Computed properties of In6Al3GaP4As6 (Pm)

In6Al3GaP4As6 was derived from In3Ga2P2Sb3 (R3m; itself made from InSb by substitution) by replacing Sb by As, then replacing 75% of the Ga by Al in an ordered pattern.

The geometry is from HSE06 (VASP, 450 eV cutoff) under symmetry constraints. Values from r2SCAN (VASP) follow a separate relaxation.

Computing times, on virtual CPUs of a shared Intel Xeon server
Method | k-points | One run
HSE06 (VASP) | 4×2×1 | 5.6 min on 16 CPUs
r2SCAN (VASP) | 6×3×2 | 3.3 min on 6 CPUs
SCAN (VASP) | 6×3×2 | 12 min on 4 CPUs
MGGAC (VASP) | 6×3×2 | 13 min on 4 CPUs
PBE0 (VASP) | 3×2×1 | 3.4 min on 8 CPUs
One run is the wall time to compute the 20-atom cell from scratch, at fixed geometry with those k-points, plus any analysis of its bands, orbitals and charges, which differs between methods. Semilocal runs correct the energies, forces and stresses of HSE06 (VASP) for a coarse k-mesh, and a single run's time leaves them out.

The formation energy's elemental references include orthorhombic P. The HSE06 k-mesh is coarse, which can put its gap about 0.05 eV off.

The crystal is monoclinic (Pm). Its primitive cell in fractional coordinates:
a, b, c = 4.131, 7.153, 17.098 Å; α, β, γ = 98.01°, 90°, 90°
P 0 0.0509 0.1527
P 0.5 0.5509 0.1528
P 0.5 0.9521 0.3562
P 0 0.4521 0.3563
Al 0 0.7987 0.396
Al 0.5 0.2987 0.396
Al 0.5 0.1003 0.7997
Ga 0 0.5997 0.7998
In 0 0.0011 0.0025
In 0.5 0.5006 0.0026
In 0.5 0.9016 0.2047
In 0 0.4015 0.2048
In 0 0.1997 0.5988
In 0.5 0.6995 0.5987
As 0 0.8468 0.5403
As 0.5 0.3467 0.5404
As 0 0.2508 0.7546
As 0.5 0.7521 0.7544
As 0.5 0.148 0.944
As 0 0.6481 0.9446

At 0 K, the machine-learned potential MACE-MPA-0 finds no imaginary vibration in a supercell of 40 atoms.

Method | Band gap (eV) | Formation energy (eV/atom) | Volume per atom (Å³)
HSE06 | 1.21 | −0.422 | 25.01
r2SCAN | 0.85 | −0.440 | 25.06

In HSE06 the gap is direct in this ordered cell; the valence edge is mainly As p. PBE0 typically makes a semiconductor's gap 0.5 eV too wide. The hybrid PBE0 in the program VASP disagrees on the band gap, giving 1.83 eV. LDA in the program GPAW disagrees on the band gap, giving 0.24 eV. The tight-binding model GFN1-xTB has no result, as it failed a test of convergence.